Relaxed structures: GeSn3TeSe3

The Se and Te atoms of GeSn3TeSe3 were arranged in different patterns on the sites that they share. All patterns used one cell of 16 atoms with 8 of these sites, and the atoms and the lattice relaxed.

GeSn3TeSe3 (Imma), Imma order with 50% unlike pairs, unstable to distortion according to a learned potential, relaxed in PBEsol (VASP):
{"group": "Imma", "cell": {"a": 8.401, "b": 11.935, "c": 8.403}, "sites": [["Ge", "4c", 0.25, 0.25, 0.25], ["Se", "4e", 0, 0.25, 0.4883], ["Se", "8g", 0.25, 0.0058, 0.25], ["Sn", "4a", 0, 0, 0], ["Sn", "4b", 0, 0, 0.5], ["Sn", "4d", 0.25, 0.25, 0.75], ["Te", "4e", 0, 0.25, 0.0133]]}

GeSn3TeSe3 (Immm), unstable to distortion according to a learned potential, relaxed in PBEsol (VASP):
{"group": "Immm", "cell": {"a": 8.36, "b": 8.426, "c": 11.914}, "sites": [["Ge", "4e", 0.2326, 0.5, 0.5], ["Se", "4h", 0, 0.2662, 0.5], ["Se", "8m", 0.2487, 0.5, 0.2557], ["Sn", "4f", 0.2434, 0, 0.5], ["Sn", "8l", 0, 0.2525, 0.256], ["Te", "4g", 0, 0.2383, 0]]}

GeSn3TeSe3 (Imma), Imma order with 42% unlike pairs, unstable to distortion according to a learned potential, relaxed in r2SCAN (VASP):
{"group": "Imma", "cell": {"a": 8.517, "b": 8.539, "c": 12.036}, "sites": [["Ge", "4e", 0, 0.25, 0.2636], ["Se", "4e", 0, 0.25, 0.4854], ["Se", "8g", 0.25, 0.0106, 0.25], ["Sn", "4e", 0, 0.25, 0.7512], ["Sn", "8f", 0.2391, 0, 0.5], ["Te", "4e", 0, 0.25, 0.0013]]}

GeSn3TeSe3 (Imma), Imma order with 42% unlike pairs, unstable to distortion according to a learned potential, relaxed in PBEsol (VASP):
{"group": "Imma", "cell": {"a": 8.408, "b": 8.435, "c": 11.865}, "sites": [["Ge", "4e", 0, 0.25, 0.7557], ["Se", "4e", 0, 0.25, 0.9925], ["Se", "8g", 0.25, 0.0118, 0.75], ["Sn", "4e", 0, 0.25, 0.2457], ["Sn", "8f", 0.2379, 0, 0], ["Te", "4e", 0, 0.25, 0.5058]]}
